Relaxed structures: ZrTiNbN3

Biaxial strain was applied to ZrTiNbN3 in the (001) plane. Positive strain is tensile. Indices refer to the conventional cell of the ordered crystal (Imm2). The atoms and the rest of the lattice relaxed, so that the only stress is the imposed one.

ZrTiNbN3 (Imm2), -0.8% biaxial strain in the (001) plane, relaxed in PBEsol (VASP):
{"group": "Imm2", "cell": {"a": 3.066, "b": 4.359, "c": 9.396}, "sites": [["N", "2b", 0, 0.5, 0.0079], ["N", "2b", 0, 0.5, 0.3245], ["N", "2b", 0, 0.5, 0.6673], ["Nb", "2a", 0, 0, 0.3312], ["Ti", "2a", 0, 0, 0.6715], ["Zr", "2a", 0, 0, 0.9976]]}

ZrTiNbN3 (Imm2), -1.6% biaxial strain in the (001) plane, relaxed in PBEsol (VASP):
{"group": "Imm2", "cell": {"a": 3.041, "b": 4.324, "c": 9.455}, "sites": [["N", "2b", 0, 0.5, 0.0083], ["N", "2b", 0, 0.5, 0.3244], ["N", "2b", 0, 0.5, 0.667], ["Nb", "2a", 0, 0, 0.3309], ["Ti", "2a", 0, 0, 0.6721], ["Zr", "2a", 0, 0, 0.9974]]}

ZrTiNbN3 (Imm2), -2.4% biaxial strain in the (001) plane, relaxed in PBEsol (VASP):
{"group": "Imm2", "cell": {"a": 3.017, "b": 4.288, "c": 9.517}, "sites": [["N", "2b", 0, 0.5, 0.0086], ["N", "2b", 0, 0.5, 0.3244], ["N", "2b", 0, 0.5, 0.6666], ["Nb", "2a", 0, 0, 0.3306], ["Ti", "2a", 0, 0, 0.6727], ["Zr", "2a", 0, 0, 0.9971]]}

ZrTiNbN3 (Imm2), -2.4% biaxial strain in the (001) plane, other dimensions held, relaxed in PBEsol (VASP):
{"group": "Imm2", "cell": {"a": 3.017, "b": 4.288, "c": 9.336}, "sites": [["N", "2b", 0, 0.5, 0.0088], ["N", "2b", 0, 0.5, 0.3236], ["N", "2b", 0, 0.5, 0.6675], ["Nb", "2a", 0, 0, 0.332], ["Ti", "2a", 0, 0, 0.6708], ["Zr", "2a", 0, 0, 0.9973]]}
